Crystal record: BeCd3S2Te2 (Fmm2)

This crystal was built from MgCd3S2Se2 (Fmm2; itself made from CdSe by substitution) by replacing Se by Te, then replacing Mg by Be.

We optimised the atoms and lattice with plane-wave r2SCAN in our DFT code, keeping the symmetry. We then ran the hybrid HSE06 (VASP) and the hybrid HISS+SOC (our DFT code) on the result. For comparison we relaxed it with PBEsol (our DFT code).

Computing times, on virtual CPUs of a shared AMD EPYC server
Method | k-points | One run
r2SCAN (our DFT code) | 5×5×5 | 81 s on 1 CPU
PBEsol (our DFT code) | 5×5×5 | 46 s on 1 CPU
mBJ (VASP) | 5×5×5 | not given
HISS+SOC (our DFT code) | 3×3×3 | 3.1 min on 4 CPUs
HSE06 (VASP) | 3×3×3 | not given
One run is the wall time to compute the 8-atom cell from scratch, at fixed geometry with those k-points, plus any analysis of its bands, orbitals and charges, which differs between methods.

The formation energy's elemental references include the S8 molecule. HISS is a doubly range-separated hybrid on PBE, with exact exchange only at middle range.

Property | Method and value
Band gap (eV) | r2SCAN gives 1.20, HSE06 gives 1.61, PBEsol gives 0.76, HISS+SOC gives 1.80
Formation energy (eV/atom) | r2SCAN gives −0.667, PBEsol gives −0.505
Volume per atom (Å³) | r2SCAN gives 26.57, PBEsol gives 25.80
Bulk modulus (GPa) | PBEsol gives 54
Harmonic-mean electron mass (m_e) | r2SCAN gives 0.165, PBEsol gives 0.127
Harmonic-mean hole mass (m_e) | r2SCAN gives 0.44, PBEsol gives 0.40
Shear modulus (GPa) | PBEsol gives 20
Debye temperature from elasticity (K) | PBEsol gives 220

In r2SCAN the gap is indirect; the valence edge is mainly Te p.

At 0 K, r2SCAN finds no imaginary vibration at the zone centre.

The crystal is orthorhombic (Fmm2). Its primitive cell in POSCAR format:
BeCd3S2Te2
1.0
0 4.314 5.8783
4.1902 0 5.8783
4.1902 4.314 0
Be S Te Cd
1 2 2 3
Direct
0.7264 0.7264 0.2736
0.8542 0.416 0.1458
0.416 0.8542 0.584
0.0819 0.6412 0.3588
0.6412 0.0819 0.9181
0.5174 0.5174 0.9826
0.0174 0.0174 0.4826
0.2454 0.2454 0.7546

Be has 2 S at 2.13 and 2 Te at 2.48 Å; Cd has 2 S at 2.58 to 2.69 and 2 Te at 2.77 to 2.80 Å.